Relaxed structures: Y2Ir3Zn

In Y2Ir3Zn, every Ir atom was replaced by Cu, Pt or Au. Each began in the structure of Y2Ir3Zn, and the atoms and the lattice relaxed within its symmetry.

Y2Ir3Zn (R-3m), relaxed in AM05 (VASP):
{"group": "R-3m", "cell": {"a": 5.439, "c": 12.17}, "sites": [["Ir", "9d", 0, 0.5, 0.5], ["Y", "6c", 0, 0, 0.3739], ["Zn", "3a", 0, 0, 0]]}

Y2Ir3Zn (R-3m), relaxed in N12 (VASP):
{"group": "R-3m", "cell": {"a": 5.45, "c": 12.224}, "sites": [["Ir", "9d", 0, 0.5, 0.5], ["Y", "6c", 0, 0, 0.3738], ["Zn", "3a", 0, 0, 0]]}

Y2Ir3Zn (R-3m), relaxed in r2SCAN+SOC (our DFT code):
{"group": "R-3m", "cell": {"a": 5.477, "c": 12.282}, "sites": [["Ir", "9d", 0, 0.5, 0.5], ["Y", "6c", 0, 0, 0.3742], ["Zn", "3a", 0, 0, 0]]}

Y2Ir3Zn (R-3m), relaxed in HSE06 (our DFT code):
{"group": "R-3m", "cell": {"a": 5.509, "c": 12.103}, "sites": [["Ir", "9d", 0, 0.5, 0.5], ["Y", "6c", 0, 0, 0.3725], ["Zn", "3a", 0, 0, 0]]}

Y2Cu3Zn (R-3m), relaxed in PBEsol (our DFT code):
{"group": "R-3m", "cell": {"a": 5.258, "c": 12.653}, "sites": [["Cu", "9d", 0, 0.5, 0.5], ["Y", "6c", 0, 0, 0.375], ["Zn", "3a", 0, 0, 0]]}

Y2Cu3Zn (R-3m), relaxed in N12 (VASP):
{"group": "R-3m", "cell": {"a": 5.321, "c": 12.734}, "sites": [["Cu", "9d", 0, 0.5, 0.5], ["Y", "6c", 0, 0, 0.3741], ["Zn", "3a", 0, 0, 0]]}

Y2Cu3Zn (R-3m), relaxed in r2SCAN+SOC (our DFT code):
{"group": "R-3m", "cell": {"a": 5.313, "c": 12.757}, "sites": [["Cu", "9d", 0, 0.5, 0.5], ["Y", "6c", 0, 0, 0.3748], ["Zn", "3a", 0, 0, 0]]}

Y2Cu3Zn (R-3m), relaxed in HSE06 (our DFT code):
{"group": "R-3m", "cell": {"a": 5.391, "c": 12.9}, "sites": [["Cu", "9d", 0, 0.5, 0.5], ["Y", "6c", 0, 0, 0.3745], ["Zn", "3a", 0, 0, 0]]}

Y2Pt3Zn (R-3m), relaxed in r2SCAN (our DFT code):
{"group": "R-3m", "cell": {"a": 5.539, "c": 12.458}, "sites": [["Pt", "9d", 0, 0.5, 0.5], ["Y", "6c", 0, 0, 0.3736], ["Zn", "3a", 0, 0, 0]]}

Y2Pt3Zn (R-3m), relaxed in AM05 (VASP):
{"group": "R-3m", "cell": {"a": 5.475, "c": 12.42}, "sites": [["Pt", "9d", 0, 0.5, 0.5], ["Y", "6c", 0, 0, 0.3742], ["Zn", "3a", 0, 0, 0]]}

Y2Pt3Zn (R-3m), relaxed in N12 (VASP):
{"group": "R-3m", "cell": {"a": 5.499, "c": 12.46}, "sites": [["Pt", "9d", 0, 0.5, 0.5], ["Y", "6c", 0, 0, 0.3741], ["Zn", "3a", 0, 0, 0]]}

Y2Pt3Zn (R-3m), relaxed in r2SCAN+SOC (our DFT code):
{"group": "R-3m", "cell": {"a": 5.523, "c": 12.492}, "sites": [["Pt", "9d", 0, 0.5, 0.5], ["Y", "6c", 0, 0, 0.3741], ["Zn", "3a", 0, 0, 0]]}

Y2Pt3Zn (R-3m), relaxed in HSE06 (our DFT code):
{"group": "R-3m", "cell": {"a": 5.544, "c": 12.468}, "sites": [["Pt", "9d", 0, 0.5, 0.5], ["Y", "6c", 0, 0, 0.3735], ["Zn", "3a", 0, 0, 0]]}

Y2Au3Zn (R-3m), unstable to distortion according to a learned potential, relaxed in PBEsol (our DFT code):
{"group": "R-3m", "cell": {"a": 5.636, "c": 12.926}, "sites": [["Au", "9d", 0, 0.5, 0.5], ["Y", "6c", 0, 0, 0.3718], ["Zn", "3a", 0, 0, 0]]}

Y2Au3Zn (R-3m), unstable to distortion according to a learned potential, relaxed in N12 (VASP):
{"group": "R-3m", "cell": {"a": 5.679, "c": 12.946}, "sites": [["Au", "9d", 0, 0.5, 0.5], ["Y", "6c", 0, 0, 0.3718], ["Zn", "3a", 0, 0, 0]]}

Y2Au3Zn (R-3m), unstable to distortion according to a learned potential, relaxed in r2SCAN+SOC (our DFT code):
{"group": "R-3m", "cell": {"a": 5.677, "c": 12.978}, "sites": [["Au", "9d", 0, 0.5, 0.5], ["Y", "6c", 0, 0, 0.3715], ["Zn", "3a", 0, 0, 0]]}

Y2Au3Zn (R-3m), unstable to distortion according to a learned potential, relaxed in HSE06 (our DFT code):
{"group": "R-3m", "cell": {"a": 5.738, "c": 12.979}, "sites": [["Au", "9d", 0, 0.5, 0.5], ["Y", "6c", 0, 0, 0.3712], ["Zn", "3a", 0, 0, 0]]}

Y2Cu3Zn (R-3m), held on the lattice of Y2Ir3Zn, relaxed in r2SCAN (our DFT code):
{"group": "R-3m", "cell": {"a": 5.497, "c": 12.186}, "sites": [["Cu", "9d", 0, 0.5, 0.5], ["Y", "6c", 0, 0, 0.3715], ["Zn", "3a", 0, 0, 0]]}

Y2Cu3Zn (R-3m), held on the lattice of Y2Ir3Zn, relaxed in PBEsol (our DFT code):
{"group": "R-3m", "cell": {"a": 5.446, "c": 12.171}, "sites": [["Cu", "9d", 0, 0.5, 0.5], ["Y", "6c", 0, 0, 0.3716], ["Zn", "3a", 0, 0, 0]]}

Y2Cu3Zn (R-3m), held on the lattice of Y2Ir3Zn, relaxed in N12 (VASP):
{"group": "R-3m", "cell": {"a": 5.45, "c": 12.224}, "sites": [["Cu", "9d", 0, 0.5, 0.5], ["Y", "6c", 0, 0, 0.3714], ["Zn", "3a", 0, 0, 0]]}

Y2Cu3Zn (R-3m), held on the lattice of Y2Ir3Zn, relaxed in r2SCAN+SOC (our DFT code):
{"group": "R-3m", "cell": {"a": 5.477, "c": 12.282}, "sites": [["Cu", "9d", 0, 0.5, 0.5], ["Y", "6c", 0, 0, 0.3719], ["Zn", "3a", 0, 0, 0]]}

Y2Cu3Zn (R-3m), held on the lattice of Y2Ir3Zn, relaxed in HSE06 (our DFT code):
{"group": "R-3m", "cell": {"a": 5.509, "c": 12.103}, "sites": [["Cu", "9d", 0, 0.5, 0.5], ["Y", "6c", 0, 0, 0.3707], ["Zn", "3a", 0, 0, 0]]}
